Relaxed structures: Ca3Al2Ge2

One point defect at a time was put into Ca3Al2Ge2: Ca vacancy (12-fold site); Ca vacancy (7-fold site); Ge interstitial. The perfect cell has 35 atoms. Its lattice was held, and the atoms relaxed.

Ca3Al2Ge2 (Immm), relaxed in PBE:
{"group": "Immm", "cell": {"a": 4.125, "b": 4.566, "c": 18.638}, "sites": [["Al", "4j", 0, 0.5, 0.068], ["Ca", "2b", 0, 0.5, 0.5], ["Ca", "4i", 0, 0, 0.1857], ["Ge", "4i", 0, 0, 0.3538]]}

A neutral Ca vacancy (12-fold site) in Ca3Al2Ge2 (Immm), 35-atom cell, relaxed in PBE:
{"group": "C2/m", "cell": {"a": 13.191, "b": 18.638, "c": 9.43, "beta": 130.78}, "sites": [["Al", "4h", 0, 0.4321, 0.5], ["Al", "8j", 0.102, 0.0677, 0.892], ["Al", "8j", 0.2048, 0.432, 0.2982], ["Ca", "4g", 0, 0.3126, 0], ["Ca", "4i", 0.0949, 0.5, 0.8959], ["Ca", "4i", 0.1989, 0, 0.2957], ["Ca", "8j", 0.0981, 0.1859, 0.4014], ["Ca", "8j", 0.2008, 0.3155, 0.8007], ["Ge", "4g", 0, 0.1408, 0], ["Ge", "8j", 0.103, 0.3562, 0.401], ["Ge", "8j", 0.2052, 0.1509, 0.8071]]}

A neutral Ca vacancy (7-fold site) in Ca3Al2Ge2 (Immm), 35-atom cell, relaxed in PBE:
34
Lattice="1.0944 -8.2503 -4.4333 -2.1887 -4.1252 8.8666 -9.5947 -6.1877 -0.0167" pbc="T T T"
Ge -2.057 -10.277 -2.947
Al -0.687 -8.256 -2.507
Al -7.829 -14.422 -1.966
Al -7.844 -10.329 -1.903
Ge -6.446 -12.375 -1.591
Ge -6.448 -8.242 -1.599
Ca -3.351 -8.303 -0.809
Ca -3.325 -4.137 -0.789
Ca -0.023 -6.2 0.014
Ca -0.057 -2.063 -0.014
Ca -6.167 -14.373 0.763
Ca -6.197 -10.344 0.788
Ca -6.213 -6.156 0.852
Ge -3.114 -6.24 1.49
Ge -3.157 -10.261 1.665
Al -1.712 -8.25 1.929
Al -2.028 -4.125 2.262
Al -8.989 -10.313 2.433
Al -8.843 -14.438 2.52
Ge -7.546 -8.258 2.848
Ge -7.502 -12.34 2.863
Ca -4.405 -12.364 3.585
Ca -4.437 -8.197 3.59
Ca -10.6 -12.42 4.442
Ca -1.108 -10.3 4.411
Ca -10.598 -8.205 4.436
Ca -7.334 -10.313 5.245
Ca -7.292 -14.503 5.321
Al -2.931 -4.125 5.921
Ge -4.261 -10.313 6.003
Ge -4.286 -6.223 6.085
Al -2.869 -8.244 6.332
Al -10.107 -10.313 6.964
Ge -8.591 -8.286 7.274

A neutral Ge interstitial in Ca3Al2Ge2 (Immm), 35-atom cell, relaxed in PBE:
36
Lattice="1.0944 -8.2503 -4.4333 -2.1887 -4.1252 8.8666 -9.5947 -6.1877 -0.0167" pbc="T T T"
Ge -2.08 -10.313 -2.767
Al -0.688 -8.268 -2.399
Al -7.907 -10.323 -1.908
Al -7.839 -14.482 -1.773
Ge -6.485 -12.39 -1.551
Ge -6.432 -8.308 -1.522
Ca -3.487 -12.168 -0.964
Ca -3.398 -8.308 -0.774
Ca -3.565 -4.447 -0.646
Ca -0.028 -6.207 0.042
Ca -9.509 -8.296 0.159
Ca -6.315 -10.393 0.817
Ca -6.307 -6.275 0.906
Ge -3.186 -10.428 1.571
Ge -3.159 -6.302 1.605
Al -1.756 -8.347 1.927
Al -1.817 -4.182 1.969
Al -8.888 -14.509 2.478
Al -8.966 -10.37 2.556
Ge -7.532 -12.415 2.9
Ge -7.536 -8.325 2.917
Ca -4.536 -8.576 3.478
Ca -4.616 -12.164 3.801
Ca -10.562 -12.445 4.424
Ca -10.681 -16.558 4.484
Ca -1.13 -2.158 4.506
Ge -3.925 -6.246 4.833
Ca -7.38 -14.465 5.253
Ca -7.429 -10.348 5.328
Ca -7.124 -6.245 5.362
Ge -4.308 -10.312 6.117
Al -3.027 -8.123 6.381
Al -3.024 -4.367 6.366
Al -10.106 -10.418 6.999
Ge -8.681 -8.35 7.345
Ge -4.539 -6.244 7.319
